Computed properties of ScNbN2Br2 (Pmm2)

The starting structure is that of ZrNBr (Pmmn), with Zr replaced by equal parts of Sc and Nb in one ordered arrangement.

We optimised the atoms and lattice with plane-wave PBE+D3(BJ) in VASP, keeping the symmetry. We then ran the hybrid HSE06 (VASP) and LAK (VASP) on the result. For comparison we relaxed it with the machine-learned potential MACE-MPA-0+D3(BJ).

Computing times, on virtual CPUs of a shared server
Method | k-points | One run
PBE+D3(BJ) (VASP) | 7×6×3 | 95 s on 1 CPU
LAK (VASP) | 7×6×3 | 4.8 min on 1 CPU
HSE06 (VASP) | 4×3×2 | 7 min on 2 CPUs
MACE-MPA-0+D3(BJ) | n/a | under 1 s on 1 CPU
One run is the wall time to compute the 6-atom cell from scratch, at fixed geometry with those k-points, plus any analysis of its bands, orbitals and charges, which differs between methods.

The formation energy's elemental references include the Br2 molecule.

The crystal is orthorhombic (Pmm2). Its primitive cell in fractional coordinates:
a, b, c = 3.498, 4.008, 8.501 Å; α, β, γ = 90°, 90°, 90°
N 0 0 0.0269
N 0.5 0.5 0.9503
Sc 0 0.5 0.1069
Br 0 0 0.666
Br 0.5 0.5 0.3431
Nb 0.5 0 0.9068

Sc has 2 Br at 2.66 and 4 N at 2.12 to 2.20 Å; Nb has 2 Br at 2.69 and 4 N at 2.02 to 2.04 Å.

Property | Method and value
Band gap (eV) | PBE+D3(BJ) gives 0.85, HSE06 gives 1.78, LAK gives 1.31
Formation energy (eV/atom) | PBE+D3(BJ) gives −1.490, MACE-MPA-0+D3(BJ) gives −1.458
Volume per atom (Å³) | PBE+D3(BJ) gives 19.86, MACE-MPA-0+D3(BJ) gives 19.66
Highest TO phonon at Γ (cm⁻¹) | PBE+D3(BJ) gives 646, MACE-MPA-0+D3(BJ) gives 540

In PBE+D3(BJ) the gap is direct; the valence edge is mainly N p; the conduction edge is mainly Nb d. Local-orbital LDA in the program SIESTA disagrees on the formation energy, giving −1.910 eV/atom.

At 0 K, PBE+D3(BJ) finds it unstable, with imaginary vibration at the zone centre (down to 87i cm⁻¹).